Crystal record: Ge3STe5 (P3m1)

Ge3STe5 was built from Zr3STe5 (P3m1; itself made from ZrTe2 by substitution) by replacing Zr by Ge.

Structure relaxed by rVV10 in our DFT code. Also run on that structure: the hybrid HSE06 (our DFT code). Relaxed separately: r2SCAN+rVV10 (our DFT code).

Computing times, on virtual CPUs of a shared AMD EPYC server
Method | k-points | One run
rVV10 (our DFT code) | 9×9×2 | 56 s on 1 CPU
r2SCAN+rVV10 (our DFT code) | 9×9×2 | 38 s on 1 CPU
SCAN+rVV10 (VASP) | 9×9×2 | not given
HSE06 (our DFT code) | 9×9×2 | 82 s on 8 CPUs
One run is the wall time to compute the 9-atom cell from scratch, at fixed geometry with those k-points, plus any analysis of its bands, orbitals and charges, which differs between methods.

The cell's proportions changed by 28% as it relaxed. A machine-learned potential finds that this structure, once disturbed, distorts and gains at least 24 meV per atom. The formation energy's elemental references include the S8 molecule. HSE06 tends to make a metal's bands too wide and its moments too large, so a GGA is often nearer to measurement. The density of states is a broadened average over interpolated bands, and can be 20% or more from the value at the Fermi level itself. The geometry comes from the rVV10 functional, which tends to make lattice constants too large, by up to about 3%.

Formation energy (eV/atom): rVV10 gives 0.016, r2SCAN+rVV10 gives 0.052
Volume per atom (Å³): rVV10 gives 27.97, r2SCAN+rVV10 gives 26.08
Density of states at E_F (states/eV per atom): rVV10 gives 0.48, HSE06 gives 0.39, r2SCAN+rVV10 gives 0.45
Highest phonon at Γ (cm⁻¹): rVV10 gives 171, r2SCAN+rVV10 gives 192

It has no band gap in rVV10, and the states at the Fermi level are mainly Te p. It has none in HSE06 either. With 12×12×3 k-points in place of 9×9×2, rVV10 gives a density of states at E_F of 0.41 states/eV per atom.

At 0 K, rVV10 finds it unstable, with imaginary vibration at the zone centre (down to 64i cm⁻¹).

The crystal is trigonal (P3m1). Its primitive cell in fractional coordinates:
a, b, c = 4.2, 4.2, 16.475 Å; α, β, γ = 90°, 90°, 120°
S 0 0 0.881
Ge 0.3333 0.6667 0.9791
Ge 0.3333 0.6667 0.3333
Ge 0.3333 0.6667 0.6826
Te 0 0 0.2389
Te 0.6667 0.3333 0.0718
Te 0 0 0.5799
Te 0.6667 0.3333 0.4522
Te 0.6667 0.3333 0.7812